Relaxed structures: InBiSe2

In InBiSe2, every Bi atom was replaced by As, Y or Sb. Each began in the structure of InBiSe2, and the atoms and the lattice relaxed within its symmetry.

InYSe2 (C2/c), unstable to distortion according to a learned potential, relaxed in r2SCAN (VASP):
{"group": "C2/c", "cell": {"a": 15.872, "b": 3.627, "c": 7.302, "beta": 90.01}, "sites": [["In", "4d", 0.25, 0.25, 0.5], ["Se", "8f", 0.1004, 0.4997, 0.75], ["Y", "4a", 0, 0, 0]]}

InYSe2 (started in C2/c), unstable to distortion according to a learned potential, relaxed in PBEsol (VASP) (doubtful: it relaxed to a cell whose proportions differ from the given one's by over 8%):
{"group": "Cccm", "cell": {"a": 3.599, "b": 15.004, "c": 7.249}, "sites": [["In", "4e", 0.25, 0.25, 0], ["Se", "8h", 0, 0.3969, 0.25], ["Y", "4c", 0, 0, 0]]}

InSbSe2 (C2/c), unstable to distortion according to a learned potential, relaxed in PBEsol (VASP):
{"group": "C2/c", "cell": {"a": 17.486, "b": 3.764, "c": 6.745, "beta": 104.49}, "sites": [["In", "4d", 0.25, 0.25, 0.5], ["Sb", "4a", 0, 0, 0], ["Se", "8f", 0.1563, 0.235, 0.1088]]}

InYSe2 (C2/c), held on the lattice of InBiSe2, relaxed in PBEsol (VASP):
{"group": "C2/c", "cell": {"a": 17.76, "b": 3.77, "c": 6.857, "beta": 104.43}, "sites": [["In", "4c", 0.25, 0.25, 0], ["Se", "8f", 0.0899, 0.4923, 0.3092], ["Y", "4a", 0, 0, 0]]}
